Relaxed structures: BaNbO3

One point defect at a time was put into BaNbO3: Nb vacancy; Ba vacancy. The perfect cell has 40 atoms. Its lattice was held, and the atoms relaxed.

A neutral Nb vacancy in BaNbO3 (Pm-3m), 40-atom cell, relaxed in PBEsol (VASP):
{"group": "Pm-3m", "cell": {"a": 8.164}, "sites": [["Ba", "8g", 0.2377, 0.2377, 0.2377], ["Nb", "1b", 0.5, 0.5, 0.5], ["Nb", "3c", 0, 0.5, 0.5], ["Nb", "3d", 0, 0, 0.5], ["O", "6e", 0, 0, 0.2687], ["O", "6f", 0.2501, 0.5, 0.5], ["O", "12h", 0, 0.2538, 0.5]]}

A neutral Ba vacancy in BaNbO3 (Pm-3m), 40-atom cell, relaxed in PBEsol (VASP):
{"group": "Pm-3m", "cell": {"a": 8.164}, "sites": [["Ba", "1b", 0.5, 0.5, 0.5], ["Ba", "3c", 0, 0.5, 0.5], ["Ba", "3d", 0, 0, 0.5], ["Nb", "8g", 0.2471, 0.2471, 0.2471], ["O", "12i", 0, 0.2533, 0.2533], ["O", "12j", 0.2496, 0.2496, 0.5]]}
